Relaxed structures: PtPdGeSi

A uniaxial stress strained PtPdGeSi along [001]. Positive strain is tensile. Indices refer to the conventional cell of the ordered crystal (Pmn21). The atoms and the rest of the lattice relaxed, so that the only stress is the imposed one.

PtPdGeSi (Pmn21), -1% uniaxial strain along [001], relaxed in PBE (VASP):
{"group": "Pmn2_1", "cell": {"a": 3.628, "b": 5.756, "c": 6.094}, "sites": [["Ge", "2a", 0, 0.4329, 0.0812], ["Pd", "2a", 0, 0.2462, 0.6927], ["Pt", "2a", 0, 0.7675, 0.8082], ["Si", "2a", 0, 0.9381, 0.4179]]}

PtPdGeSi (Pmn21), +1% uniaxial strain along [001], relaxed in PBE (VASP):
{"group": "Pmn2_1", "cell": {"a": 3.592, "b": 5.732, "c": 6.217}, "sites": [["Ge", "2a", 0, 0.4321, 0.0777], ["Pd", "2a", 0, 0.2459, 0.6935], ["Pt", "2a", 0, 0.7665, 0.8084], ["Si", "2a", 0, 0.9396, 0.4204]]}

PtPdGeSi (Pmn21), +2% uniaxial strain along [001], relaxed in PBE (VASP):
{"group": "Pmn2_1", "cell": {"a": 3.573, "b": 5.722, "c": 6.278}, "sites": [["Ge", "2a", 0, 0.4317, 0.076], ["Pd", "2a", 0, 0.2457, 0.6939], ["Pt", "2a", 0, 0.766, 0.8085], ["Si", "2a", 0, 0.9405, 0.4216]]}

PtPdGeSi (Pmn21), +2% uniaxial strain along [001], other dimensions held, relaxed in PBE (VASP):
{"group": "Pmn2_1", "cell": {"a": 3.61, "b": 5.742, "c": 6.278}, "sites": [["Ge", "2a", 0, 0.4325, 0.0775], ["Pd", "2a", 0, 0.2448, 0.6945], ["Pt", "2a", 0, 0.7653, 0.8078], ["Si", "2a", 0, 0.942, 0.4203]]}
